Crystal record: HfZr2TiSi8 (Amm2)

The starting structure is that of TiSi2 (Cmcm), with 1/2 of the Ti replaced by Zr and 1/4 of the Ti replaced by Hf in one ordered arrangement.

How was it computed?
GPAW relaxed the cell in PBEsol, with GPAW's PBE PAW data sets, plane waves to 550 eV, Gaussian smearing of 0.1 eV. A copy was also relaxed with the machine-learned potential MACE-MPA-0.

Computing times, on virtual CPUs of a shared server
Method | k-points | One run
PBEsol (GPAW) | 8×8×4 | 2.3 min on 8 CPUs
r2SCAN (VASP) | 8×8×4 | not given
MACE-MPA-0 | n/a | under 1 s on 1 CPU
One run is the wall time to compute the 12-atom cell from scratch, at fixed geometry with those k-points, plus any analysis of its bands, orbitals and charges, which differs between methods.

The density of states is a broadened average over interpolated bands, and can be 20% or more from the value at the Fermi level itself.

Where are the atoms?
The crystal is orthorhombic (Amm2). Its primitive cell in extended XYZ format, in Å:
12
Lattice="0 3.6336 0 0 -1.8168 -7.1204 -7.2674 0 0" pbc="T T T"
Si -3.634 1.817 -0.737
Si -1.869 0 -6.255
Si -3.634 0 -3.644
Si -1.844 1.817 -3.614
Si 0 1.817 -0.727
Si -5.399 0 -6.255
Si 0 0 -3.583
Si -5.424 1.817 -3.614
Ti -3.634 1.817 -5.638
Zr -1.826 0 -1.498
Zr -5.442 0 -1.498
Hf 0 1.817 -5.658

What is known of its stability?
At 0 K, MACE-MPA-0 finds no imaginary vibration in a supercell of 24 atoms.

What does the calculation predict?
Formation energy (eV/atom): PBEsol gives −0.702, MACE-MPA-0 gives −0.607
Volume per atom (Å³): PBEsol gives 15.67, MACE-MPA-0 gives 15.99
Bulk modulus (GPa): MACE-MPA-0 gives 143
Density of states within 0.4 eV of E_F (states/eV per atom): PBEsol gives 0.26

It has no band gap in PBEsol, and the states at the Fermi level are mainly Zr d, Ti d and Si p.